Relaxed structures: K2CdSnBr6

In K2CdSnBr6, every Br atom was replaced by Cl or I. Each began in the structure of K2CdSnBr6, and the atoms and the lattice relaxed within its symmetry.

K2CdSnBr6 (R3), relaxed in HSE06 (VASP):
{"group": "R3", "cell": {"a": 7.85, "c": 19.717}, "sites": [["Br", "9b", 0.0035, 0.411, 0.4586], ["Br", "9b", 0.0863, 0.7351, 0.2965], ["Cd", "3a", 0, 0, 0.7187], ["K", "3a", 0, 0, 0.4981], ["K", "3a", 0, 0, 0.9996], ["Sn", "3a", 0, 0, 0.2191]]}

K2CdSnBr6 (R3), relaxed in AM05 (SIESTA):
{"group": "R3", "cell": {"a": 7.881, "c": 19.507}, "sites": [["Br", "9b", 0.0015, 0.411, 0.4592], ["Br", "9b", 0.0876, 0.7338, 0.2967], ["Cd", "3a", 0, 0, 0.7196], ["K", "3a", 0, 0, 0.4967], ["K", "3a", 0, 0, 0.997], ["Sn", "3a", 0, 0, 0.2198]]}

K2CdSnCl6 (R3), relaxed in PBEsol (GPAW):
{"group": "R3", "cell": {"a": 7.383, "c": 18.271}, "sites": [["Cd", "3a", 0, 0, 0.2814], ["Cl", "9b", 0.0216, 0.6003, 0.036], ["Cl", "9b", 0.0795, 0.3369, 0.8737], ["K", "3a", 0, 0, 0.0038], ["K", "3a", 0, 0, 0.5042], ["Sn", "3a", 0, 0, 0.7809]]}

K2CdSnCl6 (R3), relaxed in HSE06 (VASP):
{"group": "R3", "cell": {"a": 7.471, "c": 18.72}, "sites": [["Cd", "3a", 0, 0, 0.7188], ["Cl", "9b", 0.0037, 0.4132, 0.4589], ["Cl", "9b", 0.0888, 0.7354, 0.2971], ["K", "3a", 0, 0, 0.4965], ["K", "3a", 0, 0, 0.9977], ["Sn", "3a", 0, 0, 0.2195]]}

K2CdSnI6 (R3), unstable to distortion according to a learned potential, relaxed in PBEsol (GPAW):
{"group": "R3", "cell": {"a": 8.3, "c": 20.639}, "sites": [["Cd", "3a", 0, 0, 0.7167], ["I", "9b", 0.004, 0.4087, 0.4593], ["I", "9b", 0.0817, 0.7319, 0.296], ["K", "3a", 0, 0, 0.0016], ["K", "3a", 0, 0, 0.4996], ["Sn", "3a", 0, 0, 0.2168]]}

K2CdSnI6 (R3), unstable to distortion according to a learned potential, relaxed in AM05 (SIESTA):
{"group": "R3", "cell": {"a": 8.436, "c": 20.942}, "sites": [["Cd", "3a", 0, 0, 0.2804], ["I", "9b", 0.0181, 0.601, 0.0378], ["I", "9b", 0.0742, 0.3343, 0.8745], ["K", "3a", 0, 0, 0.5018], ["K", "3a", 0, 0, 0.9997], ["Sn", "3a", 0, 0, 0.7806]]}

K2CdSnCl6 (R3), held on the lattice of K2CdSnBr6, relaxed in r2SCAN (VASP):
{"group": "R3", "cell": {"a": 7.844, "c": 19.444}, "sites": [["Cd", "3a", 0, 0, 0.7257], ["Cl", "9b", 0.0113, 0.4175, 0.4518], ["Cl", "9b", 0.099, 0.7584, 0.2947], ["K", "3a", 0, 0, 0.0077], ["K", "3a", 0, 0, 0.4999], ["Sn", "3a", 0, 0, 0.2278]]}

K2CdSnCl6 (R3), held on the lattice of K2CdSnBr6, relaxed in PBEsol (GPAW):
{"group": "R3", "cell": {"a": 7.761, "c": 19.249}, "sites": [["Cd", "3a", 0, 0, 0.2776], ["Cl", "9b", 0.0136, 0.5711, 0.0385], ["Cl", "9b", 0.095, 0.3407, 0.8793], ["K", "3a", 0, 0, 0.4984], ["K", "3a", 0, 0, 0.9937], ["Sn", "3a", 0, 0, 0.7763]]}

K2CdSnCl6 (R3), held on the lattice of K2CdSnBr6, relaxed in HSE06 (VASP):
{"group": "R3", "cell": {"a": 7.85, "c": 19.717}, "sites": [["Cd", "3a", 0, 0, 0.2558], ["Cl", "9b", 0.0595, 0.3453, 0.8868], ["Cl", "9b", 0.0796, 0.7339, 0.3759], ["K", "3a", 0, 0, 0.4908], ["K", "3a", 0, 0, 0.992], ["Sn", "3a", 0, 0, 0.7727]]}
